Relaxed structures: Ag3In

In Ag3In, every Ag atom was replaced by Sc or Pt. Each began in the structure of Ag3In, and the atoms and the lattice relaxed within its symmetry.

Ag3In (Pm-3m), relaxed in WC (SIESTA):
{"group": "Pm-3m", "cell": {"a": 4.175}, "sites": [["Ag", "3c", 0, 0.5, 0.5], ["In", "1a", 0, 0, 0]]}

Sc3In (Pm-3m), relaxed in PBE (GPAW):
{"group": "Pm-3m", "cell": {"a": 4.523}, "sites": [["In", "1a", 0, 0, 0], ["Sc", "3c", 0, 0.5, 0.5]]}

Sc3In (Pm-3m), relaxed in LAK (VASP):
{"group": "Pm-3m", "cell": {"a": 4.597}, "sites": [["In", "1a", 0, 0, 0], ["Sc", "3c", 0, 0.5, 0.5]]}

Pt3In (Pm-3m), relaxed in WC (SIESTA):
{"group": "Pm-3m", "cell": {"a": 4.009}, "sites": [["In", "1a", 0, 0, 0], ["Pt", "3c", 0, 0.5, 0.5]]}

Pt3In (Pm-3m), held on the lattice of Ag3In, relaxed in PBEsol (VASP):
{"group": "Pm-3m", "cell": {"a": 4.14}, "sites": [["In", "1a", 0, 0, 0], ["Pt", "3c", 0, 0.5, 0.5]]}

Pt3In (Pm-3m), held on the lattice of Ag3In, relaxed in PBE (GPAW):
{"group": "Pm-3m", "cell": {"a": 4.232}, "sites": [["In", "1a", 0, 0, 0], ["Pt", "3c", 0, 0.5, 0.5]]}

Pt3In (Pm-3m), held on the lattice of Ag3In, relaxed in LAK (VASP):
{"group": "Pm-3m", "cell": {"a": 4.346}, "sites": [["In", "1a", 0, 0, 0], ["Pt", "3c", 0, 0.5, 0.5]]}
